Crystal record: WV2ReS8 (P-6m2)

This crystal was built from WMo2ReS8 (P-6m2; itself made from MoS2 by substitution) by replacing Mo by V.

Method
PBE+D3(BJ): plane-wave DFT (GPAW), gave the structure

Computing times, on virtual CPUs of a shared server
Method | k-points | One run
PBE+D3(BJ) (GPAW) | 12×12×2 | 6.1 min on 8 CPUs
One run is the wall time to compute the 12-atom cell from scratch, at fixed geometry with those k-points, plus any analysis of its bands, orbitals and charges, which differs between methods.

A machine-learned potential finds that this structure, once disturbed, distorts and gains at least 6 meV per atom. The density of states is a broadened average over interpolated bands, and can be 20% or more from the value at the Fermi level itself. The formation energy's elemental references include the S8 molecule. The spins were started parallel, and another order may lie lower.

Structure
The crystal is hexagonal (P-6m2). Its primitive cell in POSCAR format:
WV2ReS8
1.0
-1.5748 2.7276 0
-1.5748 -2.7276 0
0 0 23.2708
S V W Re
8 2 1 1
Direct
0.6667 0.3333 0.1822
0.3333 0.6667 0.0666
0.6667 0.3333 0.3091
0.3333 0.6667 0.9334
0.6667 0.3333 0.6909
0.3333 0.6667 0.5677
0.6667 0.3333 0.8178
0.3333 0.6667 0.4323
0.3333 0.6667 0.246
0.3333 0.6667 0.754
0.6667 0.3333 0.5
0.6667 0.3333 0

Properties
Property | PBE+D3(BJ)
Formation energy (eV/atom) | −0.853
Spin moment per atom (μB) | 0.12
Volume per atom (Å³) | 16.66
Density of states within 0.4 eV of E_F (states/eV per atom) | 0.50

It has no band gap in PBE+D3(BJ), and the states at the Fermi level are mainly V d and Re d. In VASP, PBE+D3(BJ) converged to another spin state.